Relaxed structures: W2Mo2S5Se3

The amount of Sb in W2Mo2S5Se3 was varied, by putting it in place of one S atom (site 5 of 5) in cells of 24 and 12 atoms. In each cell the atoms and the lattice relaxed.

W2Mo2S5Se3 (Cm), relaxed in r2SCAN+D3(BJ):
{"group": "Cm", "cell": {"a": 25.993, "b": 3.216, "c": 5.566, "beta": 101.87}, "sites": [["Mo", "2a", 0.1271, 0, 0.7955], ["Mo", "2a", 0.374, 0, 0.7029], ["S", "2a", 0.0666, 0, 0.4049], ["S", "2a", 0.1869, 0.5, 0.0229], ["S", "2a", 0.1882, 0, 0.5213], ["S", "2a", 0.3142, 0.5, 0.4788], ["S", "2a", 0.4336, 0, 0.0951], ["Se", "2a", 0.0603, 0.5, 0.9005], ["Se", "2a", 0.3067, 0, 0.9725], ["Se", "2a", 0.4412, 0.5, 0.6015], ["W", "2a", 0.1272, 0.5, 0.2995], ["W", "2a", 0.3739, 0.5, 0.2046]]}

Sb substituting for S (site 5 of 5) in W2Mo2S5Se3 (Cm), 10% Sb, spin-polarized, relaxed in r2SCAN+D3(BJ):
24
Lattice="1.0798 -3.2323 -5.4888 -1.0796 -3.2313 5.4882 -13.1059 1.6163 -0.1228" pbc="T T T"
W -2.42 -3.234 -4.332
S -10.768 -1.615 -3.402
S -4.252 -3.226 -2.802
S -7.751 -1.616 -2.814
Se -1.103 -3.235 -2.178
Mo -2.959 -4.848 -1.596
Mo -2.95 -1.616 -1.591
Mo -9.615 -1.616 -1.288
Se -11.473 -3.224 -0.694
Se -11.472 -0.006 -0.694
Se -4.995 -4.848 -0.084
S -8.321 -3.226 -0.068
Se -4.998 -1.616 -0.093
S -8.323 -0.005 -0.068
S -1.837 -4.848 0.533
S -1.834 -1.616 0.536
W -3.499 -3.23 1.157
W -10.165 -3.24 1.463
W -10.166 0.01 1.465
S -11.801 -1.615 2.087
S -5.331 -3.238 2.686
Sb -8.355 -1.616 2.773
Se -2.18 -3.229 3.311
Mo -10.701 -1.614 4.213

Sb substituting for S (site 5 of 5) in W2Mo2S5Se3 (Cm), 10% Sb, spin-polarized, relaxed in rVV10:
24
Lattice="1.0791 -3.2824 -5.5749 -1.0795 -3.2824 5.5748 -13.2086 1.6403 -0.1461" pbc="T T T"
W -2.442 -3.285 -4.408
S -10.873 -1.641 -3.462
S -7.806 -1.642 -2.875
S -4.293 -3.276 -2.848
Se -1.089 -3.285 -2.223
Mo -2.981 -4.924 -1.629
Mo -2.971 -1.641 -1.624
Mo -9.695 -1.642 -1.323
Se -11.588 -3.276 -0.713
Se -11.588 -0.007 -0.714
Se -5.055 -4.924 -0.089
S -8.383 -3.278 -0.088
Se -5.058 -1.642 -0.1
S -8.384 -0.005 -0.088
S -1.838 -4.924 0.529
S -1.834 -1.641 0.532
W -3.521 -3.281 1.167
W -10.246 -3.293 1.477
W -10.246 0.01 1.477
S -11.904 -1.642 2.112
S -5.372 -3.289 2.726
Sb -8.393 -1.642 2.797
Se -2.166 -3.28 3.351
Mo -10.782 -1.641 4.265

Sb substituting for S (site 5 of 5) in W2Mo2S5Se3 (Cm), 20% Sb, relaxed in r2SCAN+D3(BJ):
12
Lattice="0 3.1883 0 1.071 0 -5.5255 -13.4676 -1.5942 -0.2139" pbc="T T T"
S -0.803 1.594 -5.007
W -2.472 0 -4.369
W -9.467 0 -4.186
S -11.108 1.594 -3.516
S -4.305 0 -2.832
Sb -7.569 1.594 -2.773
Se -1.146 0 -2.213
Mo -3.004 1.594 -1.612
Mo -9.984 1.594 -1.364
Se -11.868 0 -0.781
S -8.673 0 -0.162
Se -5.051 1.594 -0.095

Sb substituting for S (site 5 of 5) in W2Mo2S5Se3 (Cm), 20% Sb, relaxed in rVV10:
12
Lattice="0 3.2409 0 1.0711 0 -5.6081 -13.5734 -1.6205 -0.2374" pbc="T T T"
S -0.807 1.62 -5.084
W -2.498 0 -4.434
W -9.549 0 -4.266
S -11.212 1.62 -3.584
S -4.35 0 -2.868
Sb -7.604 1.62 -2.843
Se -1.137 0 -2.248
Mo -3.029 1.62 -1.635
Mo -10.065 1.62 -1.408
Se -11.985 0 -0.812
S -8.734 0 -0.191
Se -5.115 1.62 -0.093
